Computed properties of CaTlInPbBr6 (R3)

CaTlInPbBr6 was built from CaIn2PbBr6 (R3) by replacing 50% of the In by Tl in an ordered pattern.

Method
Structure relaxed by r2SCAN in the program VASP. Relaxed separately: the hybrid HSE06 (VASP), PBEsol (VASP) and the machine-learned potential SevenNet-0.

Computing times, on virtual CPUs of a shared AMD EPYC server
Method | k-points | One run
r2SCAN (VASP) | 4×4×4 | 4.4 min on 2 CPUs
PBEsol (VASP) | 4×4×4 | 2.2 min on 1 CPU
TPSS (VASP) | 4×4×4 | 3.7 min on 4 CPUs
mBEEF (VASP) | 4×4×4 | 4.2 min on 4 CPUs
DSH (VASP) | 2×2×2 | 3.3 min on 4 CPUs
HSE06 (VASP) | 2×2×2 | 2.9 min on 12 CPUs
SevenNet-0 | n/a | under 1 s on 1 CPU
One run is the wall time to compute the 10-atom cell from scratch, at fixed geometry with those k-points, plus any analysis of its bands, orbitals and charges, which differs between methods. One run of DSH (VASP) leaves out the run for its permittivity. Semilocal runs correct the energies, forces and stresses of HSE06 (VASP) for a coarse k-mesh, and a single run's time leaves them out.

Spin-orbit coupling is left out of the properties listed below, though the crystal holds Pb and Tl. The formation energy's elemental references include the Br2 molecule. The HSE06 k-mesh is coarse, which can put its gap about 0.05 eV off.

Properties
Property | r2SCAN | HSE06 | PBEsol | SevenNet-0
Band gap (eV) | 3.44 | 3.90 | 2.88 | n/a
Formation energy (eV/atom) | −1.455 | −1.341 | −1.270 | −1.320
Volume per atom (Å³) | 36.97 | 37.79 | 35.62 | 37.82
Mean static permittivity | n/a | n/a | 13.0 | n/a
Bulk modulus (GPa) | 20 | n/a | 21 | 19
Harmonic-mean electron mass (m_e) | 1.160 | n/a | n/a | n/a

In r2SCAN the valence edge is mainly Br p and In s.

Stability
At 0 K, PBEsol finds no imaginary vibration at the zone centre.

Structure
The crystal is trigonal (R3). Its primitive cell in POSCAR format:
CaTlInPbBr6
1.0
4.0077 2.3138 6.6442
-4.0077 2.3138 6.6442
0 -4.6277 6.6442
Ca Br Tl In Pb
1 6 1 1 1
Direct
0.0011 0.0011 0.0011
0.3407 0.1489 0.7309
0.1489 0.7309 0.3407
0.7309 0.3407 0.1489
0.657 0.8552 0.2204
0.8552 0.2204 0.657
0.2204 0.657 0.8552
0.7853 0.7853 0.7853
0.2896 0.2896 0.2896
0.5029 0.5029 0.5029

Ca has 6 Br at 2.89 to 2.91 Å; Tl has 6 Br at 3.36 to 3.39 Å; In has 6 Br at 3.33 to 3.34 Å.